GdPd4As6 (C2/c)

The starting structure is that of BaPt4As6 (C2/c), with Ba replaced by Gd, and Pt replaced by Pd.

Method
VASP relaxed the atoms and the lattice in PBE+U, with PBE PAW potentials (As, Pd, Gd), a 520 eV cutoff, Gaussian smearing of 0.1 eV, U = 6 eV on Gd f and 5×5×2 k-points along the computed cell's own vectors. The spins are collinear and spin–orbit coupling is left out, so no moment has an orbital part. An atom's moment is the part within a sphere round it, so the atoms' moments needn't add up to the cell's. In a test, a search of spin orders like the one below ended with antiparallel spins for three in four known antiferromagnets, and with parallel ones for seven in eight ferromagnets.

Computing times, on virtual CPUs of a shared Intel Xeon server
Method | k-points | Work | Runs | Total CPU time
PBE+U (VASP) | 5×5×2 | 1 cell of 22 atoms, relaxed | 10 | 26 h
A total includes any relaxation, mostly from another method's geometry, and further runs for band edges, spin states, other properties or references, whose cells and meshes can differ.

The PBE+U formation energy is against the pure elements, each relaxed by the same method, and has no fitted corrections. In a test on known compounds, such values lay typically 0.05 eV per atom from measured enthalpies, and over 0.18 in one case of ten. It doesn't show whether the crystal is stable against other compounds.

Structure
The crystal is monoclinic, C2/c (No. 15), with a = 8.575 Å, b = 8.519 Å, c = 12.039 Å, β = 90.6°. These and the sites are of the conventional cell, and the computed one has 22 atoms.

Element | Site | Position | Spin moment in PBE+U (μB)
As | 8f | 0.1211, 0.0167, 0.1912 | −0.01
As | 8f | 0.2503, 0.3727, 0.0555 | 0.00
As | 8f | 0.1264, 0.2529, 0.4487 | −0.01
Pd | 8f | 0.2013, 0.2932, 0.2509 | −0.01
Pd | 4b | 0, 1/2, 0 | −0.01
Pd | 4a | 0, 0, 0 | 0.00
Gd | 4e | 0, 0.6335, 1/4 | 6.92

Results
Property | Method and value
Net spin moment of the 22-atom cell | PBE+U gives 14.30 μB
Formation energy | PBE+U gives −0.478 eV/atom
Volume | PBE+U gives 19.99 Å³ per atom

In PBE+U the state given has parallel spins, and no gap or one of under 0.1 eV. Its spins started with sizes of 7 μB on Gd. The crystal was first relaxed from a start with parallel spins, and one other pattern of signs was then tried at that geometry. The first state is the one given. The other had antiparallel spins that cancel, and lay within 1 meV per atom of Gd of it, above or below. So small a difference leaves the true order open. The relaxation kept the symmetry of the atoms and their starting spins. Any distortions of under 0.02 Å were then averaged out.